Relaxed structures: YNiCuZn

Superlattices of YNiCuZn and YNiCuCd were built with (11-20) interfaces. Each has n planes of Zn and then n of Cd, and n was varied. Each stands free: its atoms and lattice relaxed, so the two kinds of layer share one in-plane lattice. The two pure crystals are given unstrained, in the same structure.

Y2Ni2Cu2ZnCd (Pm), 1 + 1 superlattice, relaxed in PBEsol (VASP):
{"group": "Pm", "cell": {"a": 4.974, "b": 4.248, "c": 6.607, "beta": 101.1}, "sites": [["Cd", "1a", 0.0152, 0, 0.4923], ["Cu", "1a", 0.57, 0, 0.2008], ["Cu", "1b", 0.0955, 0.5, 0.7247], ["Ni", "1a", 0.4246, 0, 0.8027], ["Ni", "1b", 0.9043, 0.5, 0.2726], ["Y", "1a", 0.9962, 0, 0.9976], ["Y", "1b", 0.5089, 0.5, 0.5025], ["Zn", "1b", 0.5146, 0.5, 0.9922]]}

Y2Ni2Cu2ZnCd (Pc), 2 + 2 superlattice, relaxed in PBEsol (VASP):
{"group": "Pc", "cell": {"a": 4.969, "b": 8.57, "c": 7.399, "beta": 119.59}, "sites": [["Cd", "2a", 0.5191, 0.3759, 0.0073], ["Cu", "2a", 0.3637, 0.3626, 0.2956], ["Cu", "2a", 0.3761, 0.1194, 0.7865], ["Ni", "2a", 0.6251, 0.1183, 0.214], ["Ni", "2a", 0.6294, 0.3609, 0.7019], ["Y", "2a", 0.002, 0.3707, 0.5045], ["Y", "2a", 0.0031, 0.1193, 0.9974], ["Zn", "2a", 0.5253, 0.1197, 0.5073]]}

YNiCuCd (R3m), relaxed in PBEsol (VASP):
{"group": "R3m", "cell": {"a": 4.436, "c": 12.307}, "sites": [["Cd", "3a", 0, 0, 0.4944], ["Cu", "3a", 0, 0, 0.2207], ["Ni", "3a", 0, 0, 0.7792], ["Y", "3a", 0, 0, 0.9984]]}
